Relaxed structures: KSn2Br5

One point defect at a time was put into KSn2Br5: Sn vacancy; Br vacancy (4-fold site). The perfect cell has 32 atoms. Its lattice was held, and the atoms relaxed.

KSn2Br5 (I4/mcm), relaxed in PBE (VASP):
{"group": "I4/mcm", "cell": {"a": 8.473, "c": 15.059}, "sites": [["Br", "4c", 0, 0, 0], ["Br", "16l", 0.162, 0.338, 0.1336], ["K", "4a", 0, 0, 0.25], ["Sn", "8h", 0.1776, 0.3224, 0.5]]}

A neutral Sn vacancy in KSn2Br5 (I4/mcm), 32-atom cell, relaxed in PBE (VASP):
31
Lattice="-4.2366 4.2366 7.5296 4.2366 -4.2366 7.5296 8.4732 8.4732 0" pbc="T T T"
Br 6.87 5.618 1.861
Br 1.176 2.789 2.033
K 4.133 3.908 3.701
K -0.162 0.253 3.791
Br 1.724 5.51 5.366
Br 2.812 1.385 5.505
Br -1.694 2.998 5.492
Br 9.74 6.111 5.509
Br 5.649 7.194 5.514
Br 7.811 2.851 5.678
Sn 3.07 -1.167 7.525
Br -0.171 0.334 7.525
Sn 9.301 1.832 7.525
Sn 1.802 2.994 7.525
Br 4.456 4.126 7.525
Br 12.382 4.359 7.525
Sn -1.985 5.35 7.525
Sn 7.535 6.053 7.525
Sn 3.232 6.654 7.525
Br -0.04 7.928 7.525
Sn 5.673 9.852 7.525
Br 7.811 2.851 9.371
Br 2.812 1.385 9.545
Br 9.74 6.111 9.541
Br 5.649 7.194 9.536
Br -1.694 2.998 9.557
Br 1.724 5.51 9.684
K -0.162 0.253 11.259
K 4.133 3.908 11.348
Br 1.176 2.789 13.017
Br 6.87 5.618 13.188

A neutral Br vacancy (4-fold site) in KSn2Br5 (I4/mcm), 32-atom cell, spin-polarized, relaxed in PBE (VASP):
31
Lattice="-4.2366 4.2366 7.5296 4.2366 -4.2366 7.5296 8.4732 8.4732 0" pbc="T T T"
Br 1.492 2.825 2.079
Br 6.963 5.663 2.075
K 4.228 4.241 3.838
K 8.456 8.487 3.964
Br -1.533 2.759 5.427
Br 7.025 2.914 5.442
Br 1.43 5.565 5.443
Br 9.968 5.734 5.426
Br 2.84 1.322 5.551
Br 5.609 7.158 5.551
Sn 2.803 -1.263 7.313
Sn 5.634 9.75 7.31
Sn 5.758 1.546 7.485
Sn 2.699 6.929 7.487
Sn 1.546 2.743 7.615
Br 4.228 4.238 7.6
Sn 6.912 5.745 7.614
Br 8.457 8.485 7.724
Sn 9.721 2.785 7.753
Sn -1.273 5.695 7.757
Br -1.969 3.252 9.281
Br 10.399 5.237 9.282
Br 7.201 2.796 9.574
Br 1.251 5.68 9.575
Br 2.829 1.459 9.699
Br 5.615 7.024 9.695
K 4.232 4.241 11.249
K 8.454 8.484 11.154
Br 0.999 2.344 13.291
Br 7.441 6.133 13.279
Br 4.227 4.24 14.759
